Crystal record: In3Ga3As5Sb (Cm)

The starting structure is that of InAs (F-43m), with 1/2 of the In replaced by Ga and 1/6 of the As replaced by Sb in one ordered arrangement.

Method
The geometry is from PBE (GPAW, 550 eV cutoff) under symmetry constraints. Values from the machine-learned potential PET-MAD-S 1.6 follow a separate relaxation.

Computing times, on virtual CPUs of a shared server
Method | k-points | One run
PBE (GPAW) | 6×6×2 | 4.2 min on 4 CPUs
r2SCAN (GPAW) | 6×6×2 | 17 min on 8 CPUs
PET-MAD-S 1.6 | n/a | under 1 s on 1 CPU
One run is the wall time to compute the 12-atom cell from scratch, at fixed geometry with those k-points, plus any analysis of its bands, orbitals and charges, which differs between methods.

Structure
The crystal is monoclinic (Cm). Its primitive cell in extended XYZ format, in Å:
12
Lattice="-2.1333 -7.0669 -0.0002 2.1333 -7.0669 -0.0002 0 5.1394 10.9839" pbc="T T T"
Ga 0 -6.441 1.349
Ga 0 2.612 10.645
Ga 0 -10.301 2.981
As 0 -0.034 0.12
As 0 -7.841 3.442
As 0 -1.184 7.368
As 0 -5.023 9.386
As 0 -3.921 1.762
In 0 -0.165 4.906
In 0 -3.797 7.029
In 0 -7.631 8.814
Sb 0 -11.526 5.353

Stability
At 0 K, PET-MAD-S 1.6 finds no imaginary vibration in a supercell of 48 atoms.

Properties
Formation energy (eV/atom): PBE gives −0.246, PET-MAD-S 1.6 gives −0.352
Volume per atom (Å³): PBE gives 27.60, PET-MAD-S 1.6 gives 26.49
Bulk modulus (GPa): PET-MAD-S 1.6 gives 56

It has no band gap in PBE.